Relaxed structures: PdNi2Si2

One point defect at a time was put into PdNi2Si2: Si vacancy; Ni vacancy; Pd-on-Ni antisite. The perfect cell has 30 atoms. Its lattice was held, and the atoms relaxed.

A neutral Si vacancy in PdNi2Si2 (P4/mbm), 30-atom cell, relaxed in r2SCAN:
{"group": "Amm2", "cell": {"a": 8.347, "b": 9.248, "c": 9.248}, "sites": [["Ni", "2b", 0.5, 0, 0.3572], ["Ni", "2b", 0.5, 0, 0.6429], ["Ni", "4c", 0.1659, 0, 0.3585], ["Ni", "4c", 0.1755, 0, 0.6398], ["Ni", "4e", 0.5, 0.1393, 0.9985], ["Ni", "8f", 0.167, 0.144, 0.0004], ["Pd", "4d", 0, 0.2407, 0.2488], ["Pd", "8f", 0.3338, 0.25, 0.2515], ["Si", "2a", 0, 0, 0.1418], ["Si", "4c", 0.3214, 0, 0.8525], ["Si", "4c", 0.3296, 0, 0.1466], ["Si", "4d", 0, 0.1479, 0.506], ["Si", "8f", 0.3336, 0.1497, 0.5]]}

A neutral Si vacancy in PdNi2Si2 (P4/mbm), 30-atom cell, relaxed in PBEsol:
{"group": "Amm2", "cell": {"a": 8.338, "b": 9.226, "c": 9.226}, "sites": [["Ni", "2b", 0.5, 0, 0.3581], ["Ni", "2b", 0.5, 0, 0.6427], ["Ni", "4c", 0.1654, 0, 0.3587], ["Ni", "4c", 0.1732, 0, 0.6404], ["Ni", "4e", 0.5, 0.1392, 0.9983], ["Ni", "8f", 0.1659, 0.1433, 0.9996], ["Pd", "4d", 0, 0.2418, 0.2493], ["Pd", "8f", 0.3339, 0.2496, 0.2512], ["Si", "2a", 0, 0, 0.143], ["Si", "4c", 0.3217, 0, 0.8514], ["Si", "4c", 0.3296, 0, 0.1474], ["Si", "4d", 0, 0.1494, 0.5056], ["Si", "8f", 0.3328, 0.1505, 0.5004]]}

A neutral Ni vacancy in PdNi2Si2 (P4/mbm), 30-atom cell, relaxed in r2SCAN:
{"group": "Amm2", "cell": {"a": 8.347, "b": 9.248, "c": 9.248}, "sites": [["Ni", "2a", 0, 0, 0.3655], ["Ni", "4c", 0.3294, 0, 0.3601], ["Ni", "4c", 0.332, 0, 0.6396], ["Ni", "4d", 0, 0.1401, 0.9955], ["Ni", "8f", 0.3336, 0.1409, 0.0008], ["Pd", "4e", 0.5, 0.2497, 0.7496], ["Pd", "8f", 0.1674, 0.2494, 0.749], ["Si", "2b", 0.5, 0, 0.1507], ["Si", "2b", 0.5, 0, 0.852], ["Si", "4c", 0.1657, 0, 0.1486], ["Si", "4c", 0.1696, 0, 0.8465], ["Si", "4e", 0.5, 0.1485, 0.4982], ["Si", "8f", 0.1612, 0.1475, 0.5041]]}

A neutral Ni vacancy in PdNi2Si2 (P4/mbm), 30-atom cell, relaxed in PBEsol:
{"group": "Amm2", "cell": {"a": 8.338, "b": 9.226, "c": 9.226}, "sites": [["Ni", "2a", 0, 0, 0.3661], ["Ni", "4c", 0.3291, 0, 0.3604], ["Ni", "4c", 0.3333, 0, 0.6394], ["Ni", "4d", 0, 0.1402, 0.9959], ["Ni", "8f", 0.3328, 0.1404, 0.0002], ["Pd", "4e", 0.5, 0.2499, 0.2489], ["Pd", "8f", 0.1674, 0.2499, 0.7498], ["Si", "2b", 0.5, 0, 0.1511], ["Si", "2b", 0.5, 0, 0.851], ["Si", "4c", 0.1655, 0, 0.1496], ["Si", "4c", 0.1679, 0, 0.8442], ["Si", "4e", 0.5, 0.1501, 0.4976], ["Si", "8f", 0.1613, 0.1481, 0.505]]}

A neutral Pd-on-Ni antisite in PdNi2Si2 (P4/mbm), 30-atom cell, relaxed in r2SCAN:
{"group": "Amm2", "cell": {"a": 8.347, "b": 9.248, "c": 9.248}, "sites": [["Ni", "2a", 0, 0, 0.357], ["Ni", "4c", 0.3353, 0, 0.6402], ["Ni", "4c", 0.3358, 0, 0.3594], ["Ni", "4d", 0, 0.1401, 0.9967], ["Ni", "8f", 0.3372, 0.1399, 0.0031], ["Pd", "2a", 0, 0, 0.6443], ["Pd", "4e", 0.5, 0.2487, 0.7526], ["Pd", "8f", 0.1686, 0.2472, 0.2482], ["Si", "2b", 0.5, 0, 0.1529], ["Si", "2b", 0.5, 0, 0.8504], ["Si", "4c", 0.1649, 0, 0.1488], ["Si", "4c", 0.1755, 0, 0.8564], ["Si", "4e", 0.5, 0.1497, 0.5014], ["Si", "8f", 0.1726, 0.1528, 0.4949]]}

A neutral Pd-on-Ni antisite in PdNi2Si2 (P4/mbm), 30-atom cell, relaxed in PBEsol:
{"group": "Amm2", "cell": {"a": 8.338, "b": 9.226, "c": 9.226}, "sites": [["Ni", "2a", 0, 0, 0.357], ["Ni", "4c", 0.335, 0, 0.6398], ["Ni", "4c", 0.3355, 0, 0.3599], ["Ni", "4d", 0, 0.1397, 0.9973], ["Ni", "8f", 0.3372, 0.1395, 0.0029], ["Pd", "2a", 0, 0, 0.6435], ["Pd", "4e", 0.5, 0.249, 0.7526], ["Pd", "8f", 0.1685, 0.2477, 0.2482], ["Si", "2b", 0.5, 0, 0.1539], ["Si", "2b", 0.5, 0, 0.8492], ["Si", "4c", 0.1654, 0, 0.1499], ["Si", "4c", 0.1748, 0, 0.8552], ["Si", "4e", 0.5, 0.1506, 0.5015], ["Si", "8f", 0.172, 0.1539, 0.495]]}
